LiDy4MnCd2 (R-3m)

The starting structure is that of LiDy2Al (Fm-3m), with half of the Li replaced by Mn and Al replaced by Cd in one ordered arrangement.

Method
Our DFT code relaxed the cell in PBEsol, with our DFT code's soft PAW datasets, plane waves to 420 eV, Gaussian smearing of 0.1 eV. That geometry also served for all-electron PBE (FLEUR). A copy was also relaxed with the machine-learned potential SevenNet-l3i5.

Computing times, on virtual CPUs of a shared Intel Xeon (Granite Rapids) server
Method | k-points | One run
PBEsol (our DFT code) | 8×8×8 | 76 s on 16 CPUs
PBE (FLEUR) | 8×8×8 | not given
SevenNet-l3i5 | n/a | under 1 s on 1 CPU
One run is the wall time to compute the 8-atom cell from scratch, at fixed geometry with those k-points, plus any analysis of its bands, orbitals and charges, which differs between methods.

The density of states is a broadened average over interpolated bands, and can be 20% or more from the value at the Fermi level itself. The formation energy's elemental references include antiferromagnetic fcc Mn. PBEsol: Without U the 4f levels lie too near the Fermi level. PBE: The open 4f shell is treated as ordinary bands, which puts it at or too near the Fermi level, so gaps aren't realistic. The spins were started parallel, and another order may lie lower.

Structure
The crystal is trigonal, R-3m (No. 166, hexagonal axes), with a = 5.166 Å, c = 25.316 Å. Its sites are Li 3b (0, 0, 1/2); Mn 3a (0, 0, 0); Cd 6c (0, 0, 0.2473); Dy 6c (0, 0, 0.1197), 6c (0, 0, 0.3703).

Properties
Property | PBEsol | SevenNet-l3i5 | PBE
Formation energy (eV/atom) | −0.066 | −0.077 | n/a
Spin moment per atom (μB) | 2.75 | n/a | 2.74
Volume per atom (Å³) | 24.38 | 25.51 | n/a
Bulk modulus (GPa) | n/a | 46 | n/a
Density of states at E_F (states/eV per atom) | 3.97 | n/a | 7.95

It has no band gap in PBEsol, and the states at the Fermi level are mainly Dy f. r2SCAN in our DFT code has no result, as its electronic state failed the program's own checks.

Stability
At 0 K, SevenNet-l3i5 finds no imaginary vibration in a supercell of 32 atoms.